Crystal record: Li2PdZnO4 (P2/m)

This crystal was modelled from Na2PdZnO4 (P-1; itself made from NaCuO2 by substitution) by replacing Na by Li.

How was it computed?
We optimised the atoms and lattice with plane-wave PBEsol in VASP, keeping the symmetry. We then ran G0W0@HSE06 (VASP) on the result. For comparison we relaxed it with the machine-learned potential MACE-MPA-0.

Computing times, on virtual CPUs of a shared AMD EPYC server
Method | k-points | One run
PBEsol (VASP) | 5×8×5 | not given
HSE06 (Quantum ESPRESSO) | 3×4×3 | 6.7 min on 16 CPUs
HSEsol (VASP) | 3×5×3 | not given
G0W0@HSE06 (VASP) | 3×5×3 | not given
QSGW (VASP) | 2×3×2 | not given
MACE-MPA-0 | n/a | under 1 s on 1 CPU
PBEsol+DMFT (w2dynamics) | 12×8×8 | not given
One run is the wall time to compute the 8-atom cell from scratch, at fixed geometry with those k-points, plus any analysis of its bands, orbitals and charges, which differs between methods. Semilocal runs correct the energies, forces and stresses of HSEsol (VASP) for a coarse k-mesh, and a single run's time leaves them out. DMFT's k-points and times are for primitive cells, which can have fewer atoms, and one run covers its bands and all the iterations of its loop.

The G0W0@HSE06 k-mesh misses a band edge, which was reached by a step of 0.18 eV along the PBEsol bands.

What does the calculation predict?
Band gap (eV): PBEsol gives 0.27, G0W0@HSE06 gives 2.71
Formation energy (eV/atom): PBEsol gives −1.365, MACE-MPA-0 gives −1.382
Volume per atom (Å³): PBEsol gives 9.30, MACE-MPA-0 gives 9.77
Bulk modulus (GPa): PBEsol gives 118, MACE-MPA-0 gives 96

QSGW tends to overestimate gaps. The self-consistent QSGW in the program VASP gives a band gap of 2.92 eV. Dynamical mean-field theory (PBEsol+DMFT in w2dynamics; U = 5.2 eV and J = 0.7 eV on Pd d; a static U of 8 eV on O p) describes the paramagnet at 600 K. Such results depend on U and J, and a gap is typically 0.6 eV off. The paramagnet is an insulator, whose states are 6% Pd d just below the gap and 56% just above. It has a gap of about 1.0 eV and no large unscreened d moment.

What is known of its stability?
At 0 K, PBEsol finds no imaginary vibration at the zone centre, though MACE-MPA-0 finds it unstable, with imaginary vibration at the zone centre (down to 113i cm⁻¹).

Where are the atoms?
The crystal is monoclinic (P2/m). Its primitive cell in POSCAR format:
Li2PdZnO4
1.0
0.5897 -5.1843 0.2633
-2.9525 -0.3492 -0.2618
0.2473 1.5358 -4.8368
O Li Zn Pd
4 2 1 1
Direct
0.7457 0.5 0.7669
0.7229 0 0.2345
0.2771 0 0.7655
0.2543 0.5 0.2331
0 0.5 0.5
0.5 0 0.5
0 0 0
0.5 0.5 0